Relaxed structures: Ta4NbC5

The amount of Hf in Ta4NbC5 was varied, by putting it in place of one Ta atom (site 2 of 2) in cells of 30 and 10 atoms. In each cell the atoms and the lattice relaxed.

Ta4NbC5 (R-3m), relaxed in PBE (CP2K):
{"group": "R-3m", "cell": {"a": 3.154, "c": 38.623}, "sites": [["C", "3b", 0, 0, 0.5], ["C", "6c", 0, 0, 0.1001], ["C", "6c", 0, 0, 0.2993], ["Nb", "3a", 0, 0, 0], ["Ta", "6c", 0, 0, 0.1999], ["Ta", "6c", 0, 0, 0.4]]}

Hf substituting for Ta (site 2 of 2) in Ta4NbC5 (R-3m), 8.33% Hf, relaxed in LDA (Quantum ESPRESSO):
30
Lattice="0 -5.419 0.0001 4.6939 2.7095 0 0 1.8062 12.7797" pbc="T T T"
Nb 1.566 -2.711 0
Nb 0 0.001 0.004
Nb 3.128 -0.001 0
C 0 -3.613 1.295
C 1.565 -0.903 1.295
C 3.129 1.806 1.295
Ta 0 -1.808 2.55
Ta 3.127 -1.805 2.553
Ta 1.566 0.905 2.553
C 1.564 -2.71 3.83
C 0 -0.001 3.814
C 3.13 0 3.83
Ta 0 -3.619 5.1
Ta 1.559 -0.901 5.1
Ta 3.135 1.809 5.1
C 0 -1.823 6.368
C 3.115 -1.798 6.368
C 1.579 0.912 6.368
Ta 1.565 -2.71 7.664
Hf 0 0 7.666
Ta 3.129 0 7.663
C 0 -3.595 8.966
C 1.58 -0.912 8.966
C 3.114 1.797 8.966
Ta 0 -1.8 10.241
Ta 3.135 -1.808 10.241
Ta 1.559 0.901 10.241
C 1.564 -2.71 11.49
C 0 0.001 11.506
C 3.13 0 11.49

Hf substituting for Ta (site 2 of 2) in Ta4NbC5 (R-3m), 8.33% Hf, relaxed in PBE (CP2K):
30
Lattice="0 -5.4723 0.0002 4.7397 2.7362 -0.0001 0 1.8236 12.91" pbc="T T T"
Nb 0 -5.471 0.004
Nb 1.584 -2.738 -0.001
Nb 3.156 -0.002 -0.001
C 0 -3.648 1.32
C 1.58 -0.912 1.32
C 3.16 1.824 1.32
Ta 0 -1.825 2.577
Ta 3.158 -1.823 2.581
Ta 1.582 0.913 2.581
C 1.58 -2.736 3.871
C 0 -0.001 3.855
C 3.16 0 3.871
Ta 0 -3.655 5.156
Ta 1.574 -0.91 5.156
Ta 3.166 1.826 5.156
C 0 -1.84 6.433
C 3.146 -1.816 6.433
C 1.594 0.92 6.433
Ta 1.58 -2.736 7.736
Hf 0 0 7.743
Ta 3.16 0 7.736
C 0 -3.631 9.056
C 1.595 -0.921 9.056
C 3.144 1.815 9.056
Ta 0 -1.821 10.345
Ta 3.163 -1.825 10.345
Ta 1.576 0.911 10.344
C 1.579 -2.737 11.595
C 0 0 11.613
C 3.16 0 11.595

Hf substituting for Ta (site 2 of 2) in Ta4NbC5 (R-3m), 25% Hf, relaxed in LDA (Quantum ESPRESSO):
10
Lattice="-1.5722 2.7231 0 -1.5722 -2.7231 0 1.5722 -0.9077 12.8325" pbc="T T T"
C -1.572 -0.908 1.302
Ta -1.572 0.908 2.564
C 0 0 3.816
Ta -1.572 -0.908 5.083
C -1.572 0.908 6.347
Hf 0 0 7.695
C -1.572 -0.908 9.052
Ta 0 -1.815 10.323
C 0 0 11.566
Nb 1.572 -0.908 12.831

Hf substituting for Ta (site 2 of 2) in Ta4NbC5 (R-3m), 25% Hf, relaxed in PBE (CP2K):
10
Lattice="-1.5881 2.7507 0 -1.5881 -2.7507 0 1.5881 -0.9169 12.9581" pbc="T T T"
C -1.588 -0.917 1.326
Ta -1.588 0.917 2.591
C 0 0 3.855
Ta -1.588 -0.917 5.136
C -1.588 0.917 6.411
Hf 0 0 7.769
C -1.588 -0.917 9.138
Ta 0 -1.834 10.422
C 0 0 11.668
Nb 0 1.834 12.954
